Relaxed structures: TaVN

One point defect at a time was put into TaVN: N vacancy; V vacancy; N interstitial. The perfect cell has 27 atoms. Its lattice was held, and the atoms relaxed.

TaVN (P3m1), relaxed in r2SCAN:
{"group": "P3m1", "cell": {"a": 2.991, "c": 4.637}, "sites": [["N", "1a", 0, 0, 0.017], ["Ta", "1c", "2/3", "1/3", 0.7397], ["V", "1b", "1/3", "2/3", 0.2432]]}

A neutral N vacancy in TaVN (P3m1), 27-atom cell, relaxed in r2SCAN:
{"group": "R3m", "cell": {"a": 8.973, "c": 13.91}, "sites": [["N", "3a", 0, 0, 0.3396], ["N", "3a", 0, 0, 0.6704], ["N", "18c", 0.0005, 0.3344, 0.3382], ["Ta", "9b", 0.109, 0.5545, 0.2456], ["Ta", "9b", 0.1101, 0.2201, 0.9133], ["Ta", "9b", 0.1109, 0.2219, 0.2468], ["V", "9b", 0.2147, 0.4293, 0.7513], ["V", "9b", 0.2206, 0.4413, 0.0805], ["V", "9b", 0.2208, 0.1104, 0.7475]]}

A neutral N vacancy in TaVN (P3m1), 27-atom cell, relaxed in PBEsol:
{"group": "R3m", "cell": {"a": 8.955, "c": 13.776}, "sites": [["N", "3a", 0, 0, 0.3402], ["N", "3a", 0, 0, 0.6705], ["N", "18c", 0.0015, 0.334, 0.6719], ["Ta", "9b", 0.1088, 0.5544, 0.2464], ["Ta", "9b", 0.1102, 0.2204, 0.9129], ["Ta", "9b", 0.1109, 0.2219, 0.2479], ["V", "9b", 0.2154, 0.4309, 0.7509], ["V", "9b", 0.2206, 0.4412, 0.0797], ["V", "9b", 0.2206, 0.1103, 0.7461]]}

A neutral V vacancy in TaVN (P3m1), 27-atom cell, relaxed in r2SCAN:
{"group": "R3m", "cell": {"a": 8.973, "c": 13.91}, "sites": [["N", "9b", 0.0991, 0.5496, 0.2258], ["N", "9b", 0.1093, 0.5546, 0.5612], ["N", "9b", 0.1098, 0.2197, 0.2291], ["Ta", "9b", 0.2177, 0.1089, 0.4747], ["Ta", "9b", 0.2198, 0.1099, 0.7993], ["Ta", "9b", 0.222, 0.111, 0.1339], ["V", "3a", 0, 0, 0.3072], ["V", "3a", 0, 0, 0.9685], ["V", "18c", 0.0023, 0.3335, 0.6361]]}

A neutral V vacancy in TaVN (P3m1), 27-atom cell, relaxed in PBEsol:
{"group": "R3m", "cell": {"a": 8.955, "c": 13.776}, "sites": [["N", "9b", 0.1005, 0.5503, 0.2267], ["N", "9b", 0.1098, 0.5549, 0.561], ["N", "9b", 0.11, 0.22, 0.2294], ["Ta", "9b", 0.2179, 0.109, 0.4748], ["Ta", "9b", 0.2202, 0.1101, 0.8002], ["Ta", "9b", 0.2219, 0.1109, 0.1347], ["V", "3a", 0, 0, 0.3059], ["V", "3a", 0, 0, 0.9671], ["V", "18c", 0.0023, 0.3344, 0.6351]]}

A neutral N interstitial in TaVN (P3m1), 27-atom cell, relaxed in r2SCAN:
{"group": "R3m", "cell": {"a": 8.973, "c": 13.91}, "sites": [["N", "3a", 0, 0, 0.16], ["N", "3a", 0, 0, 0.3476], ["N", "3a", 0, 0, 0.673], ["N", "3a", 0, 0, 0.9902], ["N", "18c", 0.0021, 0.3344, 0.3396], ["Ta", "9b", 0.1073, 0.5536, 0.5781], ["Ta", "9b", 0.1102, 0.2204, 0.2477], ["Ta", "9b", 0.1106, 0.2212, 0.5799], ["V", "9b", 0.2166, 0.1083, 0.0803], ["V", "9b", 0.2205, 0.1102, 0.749], ["V", "9b", 0.2221, 0.4442, 0.0834]]}

A neutral N interstitial in TaVN (P3m1), 27-atom cell, relaxed in PBEsol:
{"group": "R3m", "cell": {"a": 8.955, "c": 13.776}, "sites": [["N", "3a", 0, 0, 0.1598], ["N", "3a", 0, 0, 0.3481], ["N", "3a", 0, 0, 0.6732], ["N", "3a", 0, 0, 0.9903], ["N", "18c", 0.0018, 0.3341, 0.34], ["Ta", "9b", 0.1071, 0.5536, 0.5788], ["Ta", "9b", 0.1102, 0.2203, 0.2484], ["Ta", "9b", 0.1107, 0.2214, 0.5807], ["V", "9b", 0.2159, 0.1079, 0.0791], ["V", "9b", 0.2206, 0.1103, 0.7481], ["V", "9b", 0.2221, 0.4442, 0.0824]]}
